Relaxed structures: BN

In BN, a fraction x of the N atoms was replaced by P. Every composition used one cell of 8 atoms with 4 of these sites, and the atoms and the lattice relaxed.

B4PN3 (Cm), relaxed in PBEsol (VASP):
{"group": "Cm", "cell": {"a": 10.213, "b": 2.704, "c": 4.748, "beta": 117.51}, "sites": [["B", "2a", 0.0183, 0, 0.347], ["B", "2a", 0.2321, 0, 0.8667], ["B", "2a", 0.2484, 0.5, 0.4444], ["B", "2a", 0.4986, 0, 0.831], ["N", "2a", 0.0564, 0, 0.7232], ["N", "2a", 0.0724, 0.5, 0.2452], ["N", "2a", 0.3107, 0, 0.6491], ["P", "2a", 0.3132, 0.5, 0.1433]]}

B2PN (Cm), relaxed in PBEsol (VASP):
{"group": "Cm", "cell": {"a": 10.642, "b": 2.877, "c": 5.035, "beta": 116.59}, "sites": [["B", "2a", 0.0038, 0.5, 0.8718], ["B", "2a", 0.234, 0.5, 0.3665], ["B", "2a", 0.2667, 0, 0.9666], ["B", "2a", 0.4942, 0.5, 0.3038], ["N", "2a", 0.0553, 0.5, 0.2157], ["N", "2a", 0.3197, 0.5, 0.153], ["P", "2a", 0.0689, 0, 0.7395], ["P", "2a", 0.3074, 0, 0.6331]]}

B4P3N (Cm), relaxed in PBEsol (VASP):
{"group": "Cm", "cell": {"a": 11.375, "b": 3.042, "c": 5.269, "beta": 117.52}, "sites": [["B", "2a", 0.0043, 0.5, 0.1374], ["B", "2a", 0.012, 0, 0.7063], ["B", "2a", 0.2293, 0.5, 0.0658], ["B", "2a", 0.2519, 0, 0.5832], ["N", "2a", 0.0638, 0.5, 0.9049], ["P", "2a", 0.0646, 0, 0.3926], ["P", "2a", 0.307, 0, 0.9756], ["P", "2a", 0.3171, 0.5, 0.4842]]}
